Relaxed structures: Ni2TlS2

Films of Ni2TlS2 with (101) faces were cut to different thicknesses. Each has the bulk's composition, and bare surfaces. The in-plane lattice was held at the bulk's, and all atoms relaxed.

The (101) surface of Ni2TlS2 (I4/mmm), 3.6 Å film, relaxed in PBEsol (VASP):
5
Lattice="3.7179 0 0 -1.8589 6.5377 0 0 0 15.4697" pbc="T T F"
S 1.859 1.319 6.505
Ni 0 2.084 7.026
Tl 1.859 5.481 7.735
Ni 1.859 2.34 8.444
S 0 3.105 8.965

The (101) surface of Ni2TlS2 (I4/mmm), 7.1 Å film, relaxed in PBEsol (VASP):
10
Lattice="3.7179 0 0 -1.8589 6.5377 0 0 0 19.0347" pbc="T T F"
S 1.859 1.511 6.415
Ni 0 2.136 7.121
Tl 1.859 5.735 7.578
Ni 1.859 2.104 8.694
S 0 3.158 9.019
S 1.859 0.209 10.016
Ni 0 1.264 10.341
Tl 1.859 4.17 11.457
Ni 1.859 1.232 11.913
S 0 1.856 12.62
